Relaxed structures: ZrGeO4

Hydrostatic pressure was applied to ZrGeO4. The atoms and the lattice relaxed at each pressure.

ZrGeO4 (Cmmm), relaxed in N12 (VASP):
{"group": "Cmmm", "cell": {"a": 6.49, "b": 6.638, "c": 3.046}, "sites": [["Ge", "2c", 0, 0.5, 0.5], ["O", "4h", 0.2109, 0, 0.5], ["O", "4i", 0, 0.317, 0], ["Zr", "2a", 0, 0, 0]]}

ZrGeO4 (Cmmm), relaxed in LDA (GPAW):
{"group": "Cmmm", "cell": {"a": 6.48, "b": 6.612, "c": 3.028}, "sites": [["Ge", "2c", 0, 0.5, 0.5], ["O", "4h", 0.2098, 0, 0.5], ["O", "4i", 0, 0.3159, 0], ["Zr", "2a", 0, 0, 0]]}

ZrGeO4 (Cmmm), relaxed in vdW-DF-cx (SIESTA):
{"group": "Cmmm", "cell": {"a": 6.567, "b": 6.716, "c": 3.095}, "sites": [["Ge", "2c", 0, 0.5, 0.5], ["O", "4h", 0.2082, 0, 0.5], ["O", "4i", 0, 0.3149, 0], ["Zr", "2a", 0, 0, 0]]}

ZrGeO4 (Cmmm), at 2 GPa, relaxed in HSE06 (VASP):
{"group": "Cmmm", "cell": {"a": 6.485, "b": 6.641, "c": 3.053}, "sites": [["Ge", "2c", 0, 0.5, 0.5], ["O", "4h", 0.2117, 0, 0.5], ["O", "4i", 0, 0.3174, 0], ["Zr", "2a", 0, 0, 0]]}

ZrGeO4 (Cmmm), at 2 GPa, relaxed in PBEsol (VASP):
{"group": "Cmmm", "cell": {"a": 6.516, "b": 6.654, "c": 3.054}, "sites": [["Ge", "2c", 0, 0.5, 0.5], ["O", "4h", 0.211, 0, 0.5], ["O", "4i", 0, 0.3163, 0], ["Zr", "2a", 0, 0, 0]]}

ZrGeO4 (Cmmm), at 2 GPa, relaxed in r2SCAN (VASP):
{"group": "Cmmm", "cell": {"a": 6.509, "b": 6.659, "c": 3.06}, "sites": [["Ge", "2c", 0, 0.5, 0.5], ["O", "4h", 0.2121, 0, 0.5], ["O", "4i", 0, 0.317, 0], ["Zr", "2a", 0, 0, 0]]}

ZrGeO4 (Cmmm), at 2 GPa, relaxed in N12 (VASP):
{"group": "Cmmm", "cell": {"a": 6.468, "b": 6.614, "c": 3.04}, "sites": [["Ge", "2c", 0, 0.5, 0.5], ["O", "4h", 0.2112, 0, 0.5], ["O", "4i", 0, 0.3169, 0], ["Zr", "2a", 0, 0, 0]]}

ZrGeO4 (Cmmm), at 2 GPa, relaxed in LDA (GPAW):
{"group": "Cmmm", "cell": {"a": 6.461, "b": 6.59, "c": 3.023}, "sites": [["Ge", "2c", 0, 0.5, 0.5], ["O", "4h", 0.21, 0, 0.5], ["O", "4i", 0, 0.3157, 0], ["Zr", "2a", 0, 0, 0]]}

ZrGeO4 (Cmmm), at 2 GPa, relaxed in vdW-DF-cx (SIESTA):
{"group": "Cmmm", "cell": {"a": 6.543, "b": 6.69, "c": 3.088}, "sites": [["Ge", "2c", 0, 0.5, 0.5], ["O", "4h", 0.2085, 0, 0.5], ["O", "4i", 0, 0.3148, 0], ["Zr", "2a", 0, 0, 0]]}

ZrGeO4 (Cmmm), at 4 GPa, relaxed in HSE06 (VASP):
{"group": "Cmmm", "cell": {"a": 6.466, "b": 6.62, "c": 3.047}, "sites": [["Ge", "2c", 0, 0.5, 0.5], ["O", "4h", 0.212, 0, 0.5], ["O", "4i", 0, 0.3172, 0], ["Zr", "2a", 0, 0, 0]]}

ZrGeO4 (Cmmm), at 4 GPa, relaxed in PBEsol (VASP):
{"group": "Cmmm", "cell": {"a": 6.495, "b": 6.631, "c": 3.048}, "sites": [["Ge", "2c", 0, 0.5, 0.5], ["O", "4h", 0.2113, 0, 0.5], ["O", "4i", 0, 0.3162, 0], ["Zr", "2a", 0, 0, 0]]}

ZrGeO4 (Cmmm), at 4 GPa, relaxed in r2SCAN (VASP):
{"group": "Cmmm", "cell": {"a": 6.49, "b": 6.636, "c": 3.054}, "sites": [["Ge", "2c", 0, 0.5, 0.5], ["O", "4h", 0.2124, 0, 0.5], ["O", "4i", 0, 0.3169, 0], ["Zr", "2a", 0, 0, 0]]}

ZrGeO4 (Cmmm), at 4 GPa, relaxed in N12 (VASP):
{"group": "Cmmm", "cell": {"a": 6.448, "b": 6.591, "c": 3.034}, "sites": [["Ge", "2c", 0, 0.5, 0.5], ["O", "4h", 0.2115, 0, 0.5], ["O", "4i", 0, 0.3168, 0], ["Zr", "2a", 0, 0, 0]]}

ZrGeO4 (Cmmm), at 4 GPa, relaxed in LDA (GPAW):
{"group": "Cmmm", "cell": {"a": 6.442, "b": 6.569, "c": 3.017}, "sites": [["Ge", "2c", 0, 0.5, 0.5], ["O", "4h", 0.2103, 0, 0.5], ["O", "4i", 0, 0.3156, 0], ["Zr", "2a", 0, 0, 0]]}

ZrGeO4 (Cmmm), at 4 GPa, relaxed in vdW-DF-cx (SIESTA):
{"group": "Cmmm", "cell": {"a": 6.522, "b": 6.667, "c": 3.081}, "sites": [["Ge", "2c", 0, 0.5, 0.5], ["O", "4h", 0.2089, 0, 0.5], ["O", "4i", 0, 0.3148, 0], ["Zr", "2a", 0, 0, 0]]}

ZrGeO4 (Cmmm), at 6 GPa, relaxed in HSE06 (VASP):
{"group": "Cmmm", "cell": {"a": 6.447, "b": 6.599, "c": 3.042}, "sites": [["Ge", "2c", 0, 0.5, 0.5], ["O", "4h", 0.2122, 0, 0.5], ["O", "4i", 0, 0.3171, 0], ["Zr", "2a", 0, 0, 0]]}

ZrGeO4 (Cmmm), at 6 GPa, relaxed in r2SCAN (VASP):
{"group": "Cmmm", "cell": {"a": 6.472, "b": 6.615, "c": 3.048}, "sites": [["Ge", "2c", 0, 0.5, 0.5], ["O", "4h", 0.2126, 0, 0.5], ["O", "4i", 0, 0.3168, 0], ["Zr", "2a", 0, 0, 0]]}

ZrGeO4 (Cmmm), at 6 GPa, relaxed in N12 (VASP):
{"group": "Cmmm", "cell": {"a": 6.429, "b": 6.569, "c": 3.028}, "sites": [["Ge", "2c", 0, 0.5, 0.5], ["O", "4h", 0.2118, 0, 0.5], ["O", "4i", 0, 0.3167, 0], ["Zr", "2a", 0, 0, 0]]}

ZrGeO4 (Cmmm), at 6 GPa, relaxed in LDA (GPAW):
{"group": "Cmmm", "cell": {"a": 6.425, "b": 6.549, "c": 3.011}, "sites": [["Ge", "2c", 0, 0.5, 0.5], ["O", "4h", 0.2105, 0, 0.5], ["O", "4i", 0, 0.3155, 0], ["Zr", "2a", 0, 0, 0]]}

ZrGeO4 (Cmmm), at 6 GPa, relaxed in vdW-DF-cx (SIESTA):
{"group": "Cmmm", "cell": {"a": 6.501, "b": 6.646, "c": 3.075}, "sites": [["Ge", "2c", 0, 0.5, 0.5], ["O", "4h", 0.2091, 0, 0.5], ["O", "4i", 0, 0.3147, 0], ["Zr", "2a", 0, 0, 0]]}
